Monoclinic B3Al2Sb5 from first principles

This crystal was modelled from Ga3Al2Sb5 (C2; itself made from GaSb by substitution) by replacing Ga by B.

How was it computed?
The geometry is from r2SCAN (VASP, 520 eV cutoff) under symmetry constraints. Single-point runs followed with the hybrid HSE06@PBE (GPAW). Values from PBE (VASP) follow a separate relaxation.

Computing times, on virtual CPUs of a shared server
Method | k-points | One run
r2SCAN (VASP) | 5×5×5 | not given
r2SCAN (GPAW) | 5×5×5 | 9.6 min on 8 CPUs
PBE (VASP) | 5×5×5 | not given
TPSS (VASP) | 5×5×5 | not given
HSE06@PBE (GPAW) | 3×3×3 | 4.5 min on 4 CPUs
One run is the wall time to compute the 10-atom cell from scratch, at fixed geometry with those k-points, plus any analysis of its bands, orbitals and charges, which differs between methods.

The HSE06@PBE k-mesh misses a band edge, which was reached by a step of 0.10 eV along the r2SCAN bands. In r2SCAN, the conduction edge lies off the points of symmetry and was only roughly located, which at times puts the electron mass 10% or more off.

Where are the atoms?
Monoclinic, C2 (No. 5), with a = 12.415 Å, b = 5.657 Å, c = 8.825 Å, β = 133.9°
Al 4c (0.1968, 0.000, 0.603)
B 2a (0, 0.005, 0), 4c (0.3895, 0.000, 0.183)
Sb 4c (0.1895, 0.777, 0.073), 4c (0.0719, 0.253, 0.264), 2b (0, 0.684, 1/2)

Al has 4 Sb at 2.63 to 2.65 Å; B has 4 Sb at 2.30 to 2.35 Å.

What is known of its stability?
At 0 K, the machine-learned potential MACE-MPA-0 finds no imaginary vibration in a supercell of 40 atoms. In r2SCAN it is unstable against its elements.

What does the calculation predict?
Property | Method and value
Band gap (eV) | r2SCAN gives 0.88, HSE06@PBE gives 1.20, PBE gives 0.70
Formation energy (eV/atom) | r2SCAN gives 0.215, PBE gives 0.272
Volume per atom (Å³) | r2SCAN gives 22.31, PBE gives 22.63
Harmonic-mean electron mass (m_e) | r2SCAN gives 0.301, PBE gives 0.305
Harmonic-mean hole mass (m_e) | r2SCAN gives 0.18, PBE gives 0.18

In r2SCAN the gap is indirect; the valence edge is mainly Sb p.